Relaxed structures: Ca3Ir2Ga

In Ca3Ir2Ga, one Ga atom in 4 was replaced by Li, Si or Ge. All runs used one cell of 24 atoms, in which the atoms and the lattice relaxed.

Ca3Ir2Ga (R-3c), relaxed in HSE06:
{"group": "R-3c", "cell": {"a": 8.427, "c": 14.556}, "sites": [["Ca", "18e", 0, 0.3186, 0.75], ["Ga", "6b", 0, 0, 0], ["Ir", "12c", 0, 0, 0.1629]]}

Li substituting for Ga in Ca3Ir2Ga (R-3c), 1 in 4, relaxed in r2SCAN:
{"group": "R-3", "cell": {"a": 8.35, "c": 29.222}, "sites": [["Ca", "18f", 0.0005, 0.3195, 0.1245], ["Ca", "18f", 0.0007, 0.3199, 0.625], ["Ga", "3b", 0, 0, 0.5], ["Ga", "6c", 0, 0, 0.2503], ["Ir", "6c", 0, 0, 0.0835], ["Ir", "6c", 0, 0, 0.1694], ["Ir", "6c", 0, 0, 0.3317], ["Ir", "6c", 0, 0, 0.4185], ["Li", "3a", 0, 0, 0]]}

Li substituting for Ga in Ca3Ir2Ga (R-3c), 1 in 4, relaxed in PBEsol:
{"group": "R-3", "cell": {"a": 8.259, "c": 29.182}, "sites": [["Ca", "18f", 0.0004, 0.3195, 0.1245], ["Ca", "18f", 0.0014, 0.3203, 0.6251], ["Ga", "3b", 0, 0, 0.5], ["Ga", "6c", 0, 0, 0.2503], ["Ir", "6c", 0, 0, 0.0835], ["Ir", "6c", 0, 0, 0.1694], ["Ir", "6c", 0, 0, 0.3317], ["Ir", "6c", 0, 0, 0.4185], ["Li", "3a", 0, 0, 0]]}

Li substituting for Ga in Ca3Ir2Ga (R-3c), 1 in 4, relaxed in HSE06:
{"group": "R-3", "cell": {"a": 8.39, "c": 29.216}, "sites": [["Ca", "18f", 0.0005, 0.3191, 0.1244], ["Ca", "18f", 0.0011, 0.3196, 0.6253], ["Ga", "3b", 0, 0, 0.5], ["Ga", "6c", 0, 0, 0.2501], ["Ir", "6c", 0, 0, 0.0834], ["Ir", "6c", 0, 0, 0.1694], ["Ir", "6c", 0, 0, 0.3315], ["Ir", "6c", 0, 0, 0.4186], ["Li", "3a", 0, 0, 0]]}

Si substituting for Ga in Ca3Ir2Ga (R-3c), 1 in 4, relaxed in r2SCAN:
{"group": "R-3", "cell": {"a": 8.42, "c": 28.796}, "sites": [["Ca", "18f", 0.0001, 0.3202, 0.3744], ["Ca", "18f", 0.0004, 0.6804, 0.125], ["Ga", "3b", 0, 0, 0.5], ["Ga", "6c", 0, 0, 0.2483], ["Ir", "6c", 0, 0, 0.0778], ["Ir", "6c", 0, 0, 0.1656], ["Ir", "6c", 0, 0, 0.3307], ["Ir", "6c", 0, 0, 0.4178], ["Si", "3a", 0, 0, 0]]}

Si substituting for Ga in Ca3Ir2Ga (R-3c), 1 in 4, relaxed in PBEsol:
{"group": "R-3", "cell": {"a": 8.326, "c": 28.781}, "sites": [["Ca", "18f", 0.0002, 0.6802, 0.3743], ["Ca", "18f", 0.0004, 0.3198, 0.125], ["Ga", "3b", 0, 0, 0.5], ["Ga", "6c", 0, 0, 0.2483], ["Ir", "6c", 0, 0, 0.0778], ["Ir", "6c", 0, 0, 0.1656], ["Ir", "6c", 0, 0, 0.3307], ["Ir", "6c", 0, 0, 0.4178], ["Si", "3a", 0, 0, 0]]}

Si substituting for Ga in Ca3Ir2Ga (R-3c), 1 in 4, relaxed in HSE06:
{"group": "R-3", "cell": {"a": 8.465, "c": 28.771}, "sites": [["Ca", "18f", 0.0002, 0.6807, 0.6258], ["Ca", "18f", 0.0005, 0.6812, 0.1251], ["Ga", "3b", 0, 0, 0.5], ["Ga", "6c", 0, 0, 0.2482], ["Ir", "6c", 0, 0, 0.0771], ["Ir", "6c", 0, 0, 0.1654], ["Ir", "6c", 0, 0, 0.3304], ["Ir", "6c", 0, 0, 0.4179], ["Si", "3a", 0, 0, 0]]}

Ge substituting for Ga in Ca3Ir2Ga (R-3c), 1 in 4, relaxed in r2SCAN:
{"group": "R-3", "cell": {"a": 8.407, "c": 28.991}, "sites": [["Ca", "18f", 0.0001, 0.6803, 0.8747], ["Ca", "18f", 0.0004, 0.6803, 0.3748], ["Ga", "3b", 0, 0, 0.5], ["Ga", "6c", 0, 0, 0.2495], ["Ge", "3a", 0, 0, 0], ["Ir", "6c", 0, 0, 0.0808], ["Ir", "6c", 0, 0, 0.1674], ["Ir", "6c", 0, 0, 0.3315], ["Ir", "6c", 0, 0, 0.4183]]}

Ge substituting for Ga in Ca3Ir2Ga (R-3c), 1 in 4, relaxed in PBEsol:
{"group": "R-3", "cell": {"a": 8.315, "c": 28.97}, "sites": [["Ca", "18f", 0.0001, 0.6805, 0.8748], ["Ca", "18f", 0.0006, 0.6808, 0.3748], ["Ga", "3b", 0, 0, 0.5], ["Ga", "6c", 0, 0, 0.2495], ["Ge", "3a", 0, 0, 0], ["Ir", "6c", 0, 0, 0.0807], ["Ir", "6c", 0, 0, 0.1673], ["Ir", "6c", 0, 0, 0.3315], ["Ir", "6c", 0, 0, 0.4182]]}

Ge substituting for Ga in Ca3Ir2Ga (R-3c), 1 in 4, relaxed in HSE06:
{"group": "R-3", "cell": {"a": 8.455, "c": 28.963}, "sites": [["Ca", "18f", 0.0002, 0.6813, 0.8747], ["Ca", "18f", 0.0004, 0.6813, 0.3748], ["Ga", "3b", 0, 0, 0.5], ["Ga", "6c", 0, 0, 0.2494], ["Ge", "3a", 0, 0, 0], ["Ir", "6c", 0, 0, 0.0803], ["Ir", "6c", 0, 0, 0.1672], ["Ir", "6c", 0, 0, 0.3313], ["Ir", "6c", 0, 0, 0.4184]]}
